Relaxed structures: In2GaAlAs4

In In2GaAlAs4, one As atom in 16 (next to 1 Ga and 3 In) was replaced by O, P or Te. All runs used one cell of 32 atoms, in which the atoms and the lattice relaxed.

In2GaAlAs4 (Pm), relaxed in r2SCAN:
{"group": "Pm", "cell": {"a": 6.858, "b": 4.151, "c": 7.188, "beta": 90.02}, "sites": [["Al", "1a", 0.0003, 0, 0.1673], ["As", "1a", 0.1121, 0, 0.8338], ["As", "1a", 0.6426, 0, 0.1668], ["As", "1b", 0.1116, 0.5, 0.3328], ["As", "1b", 0.6417, 0.5, 0.6664], ["Ga", "1b", 0.0003, 0.5, 0.6663], ["In", "1a", 0.498, 0, 0.8333], ["In", "1b", 0.4974, 0.5, 0.3331]]}

In2GaAlAs4 (Pm), relaxed in PBEsol:
{"group": "Pm", "cell": {"a": 6.835, "b": 4.141, "c": 7.172, "beta": 90.02}, "sites": [["Al", "1a", 0.0011, 0, 0.1671], ["As", "1a", 0.1121, 0, 0.8333], ["As", "1a", 0.642, 0, 0.1669], ["As", "1b", 0.1116, 0.5, 0.3332], ["As", "1b", 0.6414, 0.5, 0.6665], ["Ga", "1b", 0.0008, 0.5, 0.6663], ["In", "1a", 0.4978, 0, 0.8334], ["In", "1b", 0.4972, 0.5, 0.3332]]}

O substituting for As (next to 1 Ga and 3 In) in In2GaAlAs4 (Pm), 1 in 16, relaxed in r2SCAN:
32
Lattice="-6.809 0 -7.0952 6.8041 0 -7.0906 6.8065 -8.2029 0.0023" pbc="T T T"
As 4.366 -4.18 -13.098
Al 6.81 -8.184 -12.976
In 3.394 -2.11 -11.874
In 3.312 -6.152 -11.789
As 0.76 -2.055 -11.837
Ga 6.762 -6.152 -9.454
As -2.455 -2.066 -9.457
Ga 0.003 -2.019 -9.464
As 4.351 -2.035 -9.455
As 4.327 -6.152 -9.428
In 10.322 -7.954 -8.469
As 7.631 -8.166 -8.293
As 0.677 -4.116 -8.281
As 7.631 -4.138 -8.293
In 3.317 -8.201 -8.21
In 3.317 -4.103 -8.21
As 11.175 -8.125 -6.003
Al 6.811 -8.201 -5.925
Al 0.006 -4.12 -5.886
Al 6.811 -4.103 -5.925
As 4.368 -8.156 -5.824
As 4.368 -4.148 -5.824
In 3.397 -1.992 -4.781
As 0.817 -6.152 -4.687
As 7.483 -6.152 -4.697
As 0.762 -2.046 -4.744
In 3.492 -6.152 -4.394
O 4.577 -6.152 -2.356
Ga 6.56 -6.152 -2.358
Ga 0.005 -2.082 -2.371
In 3.517 -4.35 -1.378
As 7.486 -8.188 -1.186

O substituting for As (next to 1 Ga and 3 In) in In2GaAlAs4 (Pm), 1 in 16, relaxed in PBEsol:
32
Lattice="-6.7836 0 -7.0787 6.7809 0 -7.0761 6.7822 -8.183 0.0013" pbc="T T T"
As 4.35 -4.176 -13.072
Al 6.795 -8.164 -12.945
In 3.388 -2.109 -11.852
In 3.294 -6.137 -11.761
As 0.763 -2.052 -11.806
As 4.31 -6.137 -9.406
Ga 6.743 -6.137 -9.433
As -2.447 -2.054 -9.436
Ga 0.008 -2.011 -9.441
As 4.336 -2.038 -9.435
In 10.289 -7.94 -8.455
As 7.616 -8.146 -8.28
As 0.668 -4.107 -8.265
As 7.616 -4.129 -8.28
In 3.297 -8.18 -8.19
In 3.297 -4.095 -8.19
As 11.134 -8.099 -5.993
Al 0.014 -4.11 -5.869
Al 6.795 -4.092 -5.919
Al 0.013 0.001 -5.92
As 4.351 -8.135 -5.812
As 4.351 -4.139 -5.812
In 3.389 -1.983 -4.775
As 0.825 -6.137 -4.67
As 7.451 -6.137 -4.684
As 0.764 -2.039 -4.729
In 3.482 -6.137 -4.386
O 4.54 -6.137 -2.354
Ga 6.528 -6.137 -2.353
Ga 0.009 -2.08 -2.364
In 3.508 -4.335 -1.379
As 7.452 -8.168 -1.186

O substituting for As (next to 1 Ga and 3 In) in In2GaAlAs4 (Pm), 1 in 16, relaxed in HSE06:
32
Lattice="-6.8091 0 -7.1084 6.7958 0 -7.0956 6.8024 -8.2165 0.0064" pbc="T T T"
As 4.348 -4.187 -13.112
Al 6.797 -8.198 -12.988
As 0.756 -2.059 -11.853
In 3.39 -2.11 -11.889
In 3.303 -6.162 -11.802
Ga 6.753 -6.162 -9.466
As -2.465 -2.067 -9.472
Ga 0 -2.022 -9.475
As 4.337 -2.041 -9.465
As 4.311 -6.162 -9.438
In 10.311 -7.975 -8.471
As 7.626 -8.177 -8.301
As 0.672 -4.123 -8.288
As 7.626 -4.148 -8.301
In 3.312 -8.213 -8.217
In 3.312 -4.112 -8.217
As 11.157 -8.138 -6.004
Al 6.811 -8.214 -5.931
Al 0.001 -4.127 -5.893
Al 6.811 -4.111 -5.931
As 4.366 -8.17 -5.831
As 4.366 -4.155 -5.831
As 0.763 -2.05 -4.751
In 3.397 -1.999 -4.787
As 0.815 -6.162 -4.698
As 7.474 -6.162 -4.696
In 3.489 -6.162 -4.401
Ga 0.007 -2.086 -2.373
O 4.562 -6.162 -2.347
Ga 6.54 -6.162 -2.35
In 3.515 -4.349 -1.375
As 7.481 -8.202 -1.18

P substituting for As (next to 1 Ga and 3 In) in In2GaAlAs4 (Pm), 1 in 16, relaxed in r2SCAN:
32
Lattice="-6.8396 0 -7.1723 6.8415 0 -7.1741 6.8406 -8.2843 -0.0009" pbc="T T T"
As 4.397 -4.157 -13.163
Al 6.849 -8.28 -13.143
As 0.767 -2.072 -11.96
In 3.409 -2.081 -11.965
In 3.39 -6.213 -11.947
As 4.388 -6.213 -9.561
Ga 6.843 -6.213 -9.567
As -2.452 -2.07 -9.563
Ga 0.006 -2.065 -9.566
As 4.388 -2.072 -9.564
In 3.392 -8.281 -8.361
As 7.627 -8.277 -8.371
In 10.278 -8.241 -8.402
As 0.747 -4.149 -8.369
In 3.392 -4.145 -8.361
As 7.627 -4.149 -8.371
As 4.396 -8.279 -5.969
As 11.237 -8.269 -5.991
Al 0.007 -4.147 -5.969
As 4.396 -4.147 -5.969
Al 6.848 -4.143 -5.979
Al 0.007 0 -5.978
As 0.784 -6.213 -4.776
As 7.586 -6.213 -4.777
As 0.766 -2.07 -4.787
In 3.408 -2.061 -4.792
In 3.432 -6.213 -4.731
P 4.392 -6.213 -2.395
Ga 6.775 -6.213 -2.394
Ga 0.005 -2.077 -2.393
As 7.587 -8.278 -1.196
In 3.436 -4.185 -1.228

P substituting for As (next to 1 Ga and 3 In) in In2GaAlAs4 (Pm), 1 in 16, relaxed in PBEsol:
32
Lattice="-6.8159 0 -7.156 6.818 0 -7.158 6.8169 -8.2646 -0.001" pbc="T T T"
Al 6.831 -8.26 -13.113
As 4.379 -4.149 -13.135
In 3.375 -6.198 -11.919
As 0.765 -2.067 -11.93
In 3.397 -2.077 -11.939
As 4.371 -6.198 -9.539
Ga 6.822 -6.198 -9.545
As -2.446 -2.064 -9.541
Ga 0.01 -2.059 -9.544
As 4.371 -2.068 -9.542
As 7.603 -8.257 -8.355
In 10.244 -8.22 -8.385
As 0.742 -4.139 -8.353
As 7.603 -4.14 -8.355
In 3.376 -8.261 -8.342
In 3.376 -4.136 -8.342
As 4.378 -8.259 -5.956
As 11.195 -8.248 -5.979
Al 0.013 -4.137 -5.955
As 4.378 -4.138 -5.956
Al 6.83 -4.133 -5.968
Al 0.013 0 -5.967
As 0.784 -6.198 -4.761
As 7.558 -6.198 -4.763
As 0.764 -2.065 -4.773
In 3.396 -2.055 -4.782
In 3.421 -6.198 -4.718
P 4.374 -6.198 -2.389
Ga 6.751 -6.198 -2.388
Ga 0.009 -2.074 -2.387
As 7.558 -8.258 -1.197
In 3.426 -4.176 -1.227

P substituting for As (next to 1 Ga and 3 In) in In2GaAlAs4 (Pm), 1 in 16, relaxed in HSE06:
32
Lattice="-6.8386 0 -7.182 6.84 0 -7.1833 6.8393 -8.2947 -0.0007" pbc="T T T"
Al 6.849 -8.29 -13.161
As 4.393 -4.163 -13.18
In 3.391 -6.221 -11.963
As 0.768 -2.075 -11.977
In 3.411 -2.084 -11.982
As 4.379 -6.221 -9.573
Ga 6.841 -6.221 -9.578
As -2.459 -2.073 -9.576
Ga 0.006 -2.067 -9.578
As 4.38 -2.074 -9.577
In 3.392 -8.292 -8.371
As 7.628 -8.287 -8.381
In 10.278 -8.251 -8.411
As 0.749 -4.154 -8.379
In 3.392 -4.15 -8.371
As 7.628 -4.155 -8.381
As 4.392 -8.289 -5.976
As 11.231 -8.279 -5.998
Al 0.009 -4.152 -5.977
As 4.392 -4.153 -5.976
Al 6.848 -4.148 -5.988
Al 0.009 0 -5.988
As 0.786 -6.221 -4.783
As 7.586 -6.221 -4.784
As 0.768 -2.073 -4.795
In 3.41 -2.063 -4.799
In 3.434 -6.221 -4.737
P 4.383 -6.221 -2.397
Ga 6.773 -6.221 -2.396
Ga 0.006 -2.08 -2.396
As 7.587 -8.288 -1.197
In 3.438 -4.191 -1.228

Te substituting for As (next to 1 Ga and 3 In) in In2GaAlAs4 (Pm), 1 in 16, relaxed in r2SCAN:
32
Lattice="-6.8992 0 -7.2479 6.9183 0 -7.2661 6.9087 -8.3327 -0.0091" pbc="T T T"
As 4.474 -4.154 -13.282
Al 0.028 -0.012 -13.318
In 3.464 -6.249 -12.111
As 0.78 -2.08 -12.1
In 3.43 -2.077 -12.091
As 4.443 -6.249 -9.691
Ga 6.931 -6.249 -9.689
As -2.455 -2.081 -9.69
Ga 0.023 -2.097 -9.682
As 4.453 -2.085 -9.699
In 3.474 -4.161 -8.478
As 7.641 -4.151 -8.452
In -3.434 -0.005 -8.469
As 0.819 -4.14 -8.438
In 3.345 -0.179 -8.352
As 0.732 -0.016 -8.443
Al 0.018 -4.154 -6.061
Al 6.926 -4.158 -6.051
As 4.465 -4.137 -6.064
As -2.444 -0.029 -6.055
Al 0.017 -0.009 -6.042
As 4.464 -0.012 -6.025
In 3.357 -6.249 -5.06
As 0.736 -6.249 -4.867
As 7.711 -6.249 -4.891
As 0.771 -2.086 -4.843
In 3.42 -2.089 -4.834
Te 4.418 -6.249 -2.423
Ga 7.154 -6.249 -2.43
Ga 0.014 -2.069 -2.425
As 0.81 -0.027 -1.181
In 3.336 -3.988 -1.095

Te substituting for As (next to 1 Ga and 3 In) in In2GaAlAs4 (Pm), 1 in 16, relaxed in PBEsol:
32
Lattice="-6.8831 0 -7.2217 6.8907 0 -7.229 6.8869 -8.3194 -0.0037" pbc="T T T"
Al 0.023 -0.009 -13.259
As 4.447 -4.149 -13.219
In 3.44 -6.24 -12.054
As 0.768 -2.075 -12.046
In 3.405 -2.075 -12.038
As -2.455 -2.078 -9.652
As 4.432 -2.082 -9.655
As 4.423 -6.24 -9.644
Ga 6.902 -6.24 -9.637
Ga 0.018 -2.093 -9.64
In 3.457 -4.155 -8.437
As 0.812 -4.135 -8.411
As 7.608 -4.148 -8.418
In -3.43 -0.005 -8.434
As 0.721 -0.012 -8.414
In 3.328 -0.174 -8.316
Al 0.019 -4.15 -6.034
Al 6.905 -4.152 -6.015
As 4.444 -4.129 -6.031
As -2.443 -0.031 -6.028
Al 0.018 -0.008 -6.011
As 4.443 -0.011 -5.994
In 3.341 -6.24 -5.033
As 7.682 -6.24 -4.855
As 0.727 -6.24 -4.836
As 0.764 -2.085 -4.821
In 3.401 -2.085 -4.812
Te 4.406 -6.24 -2.409
Ga 7.127 -6.24 -2.409
Ga 0.014 -2.066 -2.415
As 0.808 -0.025 -1.185
In 3.324 -3.985 -1.091

Te substituting for As (next to 1 Ga and 3 In) in In2GaAlAs4 (Pm), 1 in 16, relaxed in HSE06:
32
Lattice="-6.8966 0 -7.2546 6.8866 0 -7.2451 6.8916 -8.3985 0.0048" pbc="T T T"
As 4.425 -4.187 -13.255
Al 0.004 -0.014 -13.306
In 3.429 -6.299 -12.093
As 0.746 -2.098 -12.094
In 3.394 -2.093 -12.074
As 4.406 -6.299 -9.671
Ga 6.906 -6.299 -9.654
As -2.476 -2.096 -9.685
Ga 0.015 -2.111 -9.663
As 4.416 -2.103 -9.68
In 3.457 -4.194 -8.463
In -3.434 -0.005 -8.468
As 0.801 -4.17 -8.439
As 7.609 -4.186 -8.439
As 0.718 -0.013 -8.443
In 3.332 -0.175 -8.343
Al 0.009 -4.185 -6.056
As 4.429 -4.174 -6.041
Al 6.899 -4.192 -6.03
As -2.462 -0.026 -6.046
Al 0.007 -0.007 -6.035
As 4.43 -0.012 -6.005
In 3.337 -6.299 -5.039
As 0.714 -6.299 -4.868
As 7.672 -6.299 -4.873
As 0.751 -2.101 -4.845
In 3.399 -2.106 -4.824
Te 4.4 -6.299 -2.409
Ga 7.15 -6.299 -2.4
Ga 0.02 -2.088 -2.413
As 0.806 -0.029 -1.189
In 3.337 -4.024 -1.093
